Relaxed structures: NiSi

Shear strain was applied to NiSi between [001] and [010]. The strain is the decrease of the right angle between them, in hundredths of a radian. Only the atoms relaxed in the strained cells.

NiSi (Pmmn), relaxed in WC (GPAW):
{"group": "Pmmn", "origin": 2, "cell": {"a": 2.993, "b": 3.262, "c": 4.681}, "sites": [["Ni", "2a", 0.25, 0.25, 0.8428], ["Si", "2a", 0.25, 0.25, 0.3419]]}

NiSi (Pmmn), relaxed in r2SCAN+rVV10 (VASP):
{"group": "Pmmn", "origin": 2, "cell": {"a": 2.958, "b": 3.263, "c": 4.663}, "sites": [["Ni", "2a", 0.25, 0.25, 0.8437], ["Si", "2a", 0.25, 0.25, 0.3435]]}

NiSi (Pmmn), +1.12% shear strain between [001] and [010], relaxed in r2SCAN (VASP):
{"group": "P2_1/m", "cell": {"a": 3.266, "b": 2.969, "c": 4.668, "beta": 90.64}, "sites": [["Ni", "2e", 0.2494, 0.25, 0.1567], ["Si", "2e", 0.2502, 0.25, 0.6565]]}

NiSi (Pmmn), +1.12% shear strain between [001] and [010], relaxed in PBEsol (VASP):
{"group": "P2_1/m", "cell": {"a": 3.263, "b": 2.964, "c": 4.677, "beta": 90.64}, "sites": [["Ni", "2e", 0.2494, 0.25, 0.1567], ["Si", "2e", 0.2502, 0.25, 0.6576]]}

NiSi (Pmmn), +1.12% shear strain between [001] and [010], relaxed in optPBE-vdW (VASP):
{"group": "P2_1/m", "cell": {"a": 3.272, "b": 3.088, "c": 4.727, "beta": 90.64}, "sites": [["Ni", "2e", 0.2492, 0.25, 0.1592], ["Si", "2e", 0.2502, 0.25, 0.6588]]}

NiSi (Pmmn), +1.12% shear strain between [001] and [010], relaxed in WC (GPAW):
{"group": "P2_1/m", "cell": {"a": 3.262, "b": 2.993, "c": 4.681, "beta": 90.64}, "sites": [["Ni", "2e", 0.2493, 0.25, 0.1572], ["Si", "2e", 0.2502, 0.25, 0.6581]]}

NiSi (Pmmn), +2.25% shear strain between [001] and [010], relaxed in r2SCAN (VASP):
{"group": "P2_1/m", "cell": {"a": 3.266, "b": 2.969, "c": 4.668, "beta": 91.29}, "sites": [["Ni", "2e", 0.2489, 0.25, 0.1567], ["Si", "2e", 0.2504, 0.25, 0.6566]]}

NiSi (Pmmn), +2.25% shear strain between [001] and [010], relaxed in PBEsol (VASP):
{"group": "P2_1/m", "cell": {"a": 3.263, "b": 2.964, "c": 4.677, "beta": 91.29}, "sites": [["Ni", "2e", 0.2487, 0.25, 0.1567], ["Si", "2e", 0.2504, 0.25, 0.6576]]}

NiSi (Pmmn), +2.25% shear strain between [001] and [010], relaxed in optPBE-vdW (VASP):
{"group": "P2_1/m", "cell": {"a": 3.272, "b": 3.088, "c": 4.727, "beta": 91.29}, "sites": [["Ni", "2e", 0.2484, 0.25, 0.1593], ["Si", "2e", 0.2504, 0.25, 0.6588]]}

NiSi (Pmmn), +2.25% shear strain between [001] and [010], relaxed in WC (GPAW):
{"group": "P2_1/m", "cell": {"a": 3.262, "b": 2.993, "c": 4.681, "beta": 91.29}, "sites": [["Ni", "2e", 0.2487, 0.25, 0.1572], ["Si", "2e", 0.2504, 0.25, 0.6582]]}

NiSi (Pmmn), +3.38% shear strain between [001] and [010], relaxed in r2SCAN (VASP):
{"group": "P2_1/m", "cell": {"a": 3.266, "b": 2.969, "c": 4.669, "beta": 91.94}, "sites": [["Ni", "2e", 0.2483, 0.25, 0.1568], ["Si", "2e", 0.2506, 0.25, 0.6566]]}

NiSi (Pmmn), +3.38% shear strain between [001] and [010], relaxed in PBEsol (VASP):
{"group": "P2_1/m", "cell": {"a": 3.264, "b": 2.964, "c": 4.678, "beta": 91.94}, "sites": [["Ni", "2e", 0.2481, 0.25, 0.1568], ["Si", "2e", 0.2506, 0.25, 0.6577]]}

NiSi (Pmmn), +3.38% shear strain between [001] and [010], relaxed in optPBE-vdW (VASP):
{"group": "P2_1/m", "cell": {"a": 3.272, "b": 3.088, "c": 4.728, "beta": 91.94}, "sites": [["Ni", "2e", 0.2476, 0.25, 0.1593], ["Si", "2e", 0.2507, 0.25, 0.6589]]}

NiSi (Pmmn), +3.38% shear strain between [001] and [010], relaxed in WC (GPAW):
{"group": "P2_1/m", "cell": {"a": 3.263, "b": 2.993, "c": 4.682, "beta": 91.94}, "sites": [["Ni", "2e", 0.248, 0.25, 0.1572], ["Si", "2e", 0.2507, 0.25, 0.6582]]}

NiSi (Pmmn), +3.38% shear strain between [001] and [010], relaxed in r2SCAN+rVV10 (VASP):
{"group": "P2_1/m", "cell": {"a": 3.263, "b": 2.958, "c": 4.663, "beta": 91.94}, "sites": [["Ni", "2e", 0.2484, 0.25, 0.1563], ["Si", "2e", 0.2506, 0.25, 0.6566]]}
